Monoclinic Mn2PAsS6 from first principles

The starting structure is that of VPS3 (C2/m), with half of the P replaced by As and V replaced by Mn in one ordered arrangement.

We optimised the atoms and lattice with plane-wave rev-vdW-DF2 in VASP, keeping the symmetry.

Computing times, on virtual CPUs of a shared server
Method | k-points | One run
rev-vdW-DF2 (VASP) | 5×5×4 | not given
r2SCAN (GPAW) | 5×5×4 | 5.8 min on 8 CPUs
One run is the wall time to compute the 10-atom cell from scratch, at fixed geometry with those k-points, plus any analysis of its bands, orbitals and charges, which differs between methods.

The formation energy's elemental references include antiferromagnetic fcc Mn, orthorhombic P and the S8 molecule. The spins were started parallel, and another order may lie lower.

The crystal is monoclinic (Cm). Its primitive cell in extended XYZ format, in Å:
10
Lattice="3.0286 -5.3012 -0.1123 3.0286 5.3012 -0.1123 -2.2484 0 6.322" pbc="T T T"
P 3.76 0 5.279
S 3.718 0 1.241
S -0.344 0 4.742
S 1.229 -2.121 1.299
S 1.229 2.121 1.299
S 2.791 1.684 4.547
S 2.791 -1.684 4.547
Mn 0.785 1.773 6.122
Mn 0.785 -1.773 6.122
As 0.049 0 1.611

Mn has 6 S at 2.32 to 2.57 Å; As has 1 P at 2.43 and 3 S at 2.39 to 2.45 Å.

Property | rev-vdW-DF2
Formation energy (eV/atom) | −0.397
Spin moment per atom (μB) | 0.79
Volume per atom (Å³) | 20.03

It has no band gap in rev-vdW-DF2.